Tetragonal CaLa2Cu from first principles

CaLa2Cu was modelled from CaLa2Zn (P4mm) by replacing Zn by Cu.

Structure relaxed by r2SCAN in our DFT code. Relaxed separately: PBEsol (our DFT code).

Computing times, on virtual CPUs of a shared AMD EPYC server
Method | k-points | One run
r2SCAN (our DFT code) | 10×10×4 | 47 s on 1 CPU
PBEsol (our DFT code) | 10×10×4 | 35 s on 1 CPU
SCAN (VASP) | 10×10×4 | not given
HSE06 (our DFT code) | 8×8×3 | 79 s on 2 CPUs
HISS (our DFT code) | 8×8×3 | 90 s on 2 CPUs
One run is the wall time to compute the 4-atom cell from scratch, at fixed geometry with those k-points, plus any analysis of its bands, orbitals and charges, which differs between methods.

The plasma energy is the unscreened one, from the bands' slopes on the Fermi surface, which was sampled on a fine grid of its own, and not on the k-mesh. It is not the plasmon's energy, which is shifted by transitions between bands. Among metals that have been measured, Drude fits to optical data mostly come within 10% of such values for simple and noble metals. They are up to about 40% lower for transition metals and their compounds, and lower still for strongly correlated ones. The mean over directions is a root mean square. The product ρλ of resistivity and mean free path follows from the Fermi surface alone, which was sampled on a fine grid of its own, and not on the k-mesh. It assumes one mean free path λ for all electrons, and gives neither ρ nor λ by itself. The smaller it is, the less resistivity a thin film's or wire's surfaces add. As a guide to real films it is rough: among metals that have been measured, fits to resistivity against thickness match it for some, and are larger for most, at times tenfold. The mean over directions is a harmonic one.

The crystal is tetragonal (P4mm). Its primitive cell in extended XYZ format, in Å:
4
Lattice="3.6562 0 0 0 3.6562 0 0 0 9.167" pbc="T T T"
Ca 0 0 0.082
Cu 1.828 1.828 1.874
La 0 0 3.564
La 1.828 1.828 6.164

Formation energy (eV/atom): r2SCAN gives −0.006, PBEsol gives −0.003
Volume per atom (Å³): r2SCAN gives 30.64, PBEsol gives 28.65
Drude plasma energy (mean over directions), in eV: r2SCAN gives 3.20, PBEsol gives 3.51
Resistivity times mean free path, ρλ (mean over directions), in 10⁻¹⁶ Ω m²: r2SCAN gives 19.2, PBEsol gives 16.1

It has no band gap in r2SCAN, and the states at the Fermi level are mainly La d. It has none in HSE06 or HISS either.

At 0 K, PBEsol finds an imaginary vibration in a supercell of 128 atoms, which may only come from too few k-points.